Relaxed structures: CuGaSe2

In CuGaSe2, one Cu atom in 8 was replaced by Ni, Ag or Hg. All runs used one cell of 32 atoms, in which the atoms and the lattice relaxed.

Ni substituting for Cu in CuGaSe2 (I-42d), 1 in 8, spin-polarized, relaxed in PBEsol (VASP):
{"group": "I-4", "cell": {"a": 7.872, "c": 22.146}, "sites": [["Cu", "2a", 0, 0, 0], ["Cu", "2c", 0, 0.5, 0.25], ["Cu", "2d", 0, 0.5, 0.75], ["Cu", "8g", 0.2487, 0.7507, 0.6244], ["Ga", "4e", 0, 0, 0.2494], ["Ga", "4f", 0, 0.5, 0.5003], ["Ga", "8g", 0.2479, 0.2492, 0.6245], ["Ni", "2b", 0, 0, 0.5], ["Se", "8g", 0.0032, 0.7537, 0.0625], ["Se", "8g", 0.004, 0.2535, 0.3124], ["Se", "8g", 0.0042, 0.2548, 0.813], ["Se", "8g", 0.0052, 0.76, 0.5608]]}

Ag substituting for Cu in CuGaSe2 (I-42d), 1 in 8, relaxed in PBEsol (VASP):
{"group": "I-4", "cell": {"a": 7.94, "c": 22.196}, "sites": [["Ag", "2b", 0, 0, 0.5], ["Cu", "2a", 0, 0, 0], ["Cu", "2c", 0, 0.5, 0.25], ["Cu", "2d", 0, 0.5, 0.75], ["Cu", "8g", 0.2428, 0.7518, 0.1268], ["Ga", "4e", 0, 0, 0.2522], ["Ga", "4f", 0, 0.5, 0.5007], ["Ga", "8g", 0.2469, 0.753, 0.874], ["Se", "8g", 0.0024, 0.2554, 0.3131], ["Se", "8g", 0.0029, 0.7535, 0.062], ["Se", "8g", 0.0037, 0.2505, 0.8106], ["Se", "8g", 0.0053, 0.7403, 0.5677]]}

Hg substituting for Cu in CuGaSe2 (I-42d), 1 in 8, relaxed in PBEsol (VASP):
{"group": "I-4", "cell": {"a": 7.976, "c": 22.395}, "sites": [["Cu", "2a", 0, 0, 0], ["Cu", "2c", 0, 0.5, 0.25], ["Cu", "2d", 0, 0.5, 0.75], ["Cu", "8g", 0.2405, 0.752, 0.1275], ["Ga", "4e", 0, 0, 0.2525], ["Ga", "4f", 0, 0.5, 0.0014], ["Ga", "8g", 0.2424, 0.2468, 0.1279], ["Hg", "2b", 0, 0, 0.5], ["Se", "8g", 0.0037, 0.7558, 0.0622], ["Se", "8g", 0.0039, 0.2565, 0.3128], ["Se", "8g", 0.0049, 0.2513, 0.81], ["Se", "8g", 0.0053, 0.7331, 0.5701]]}
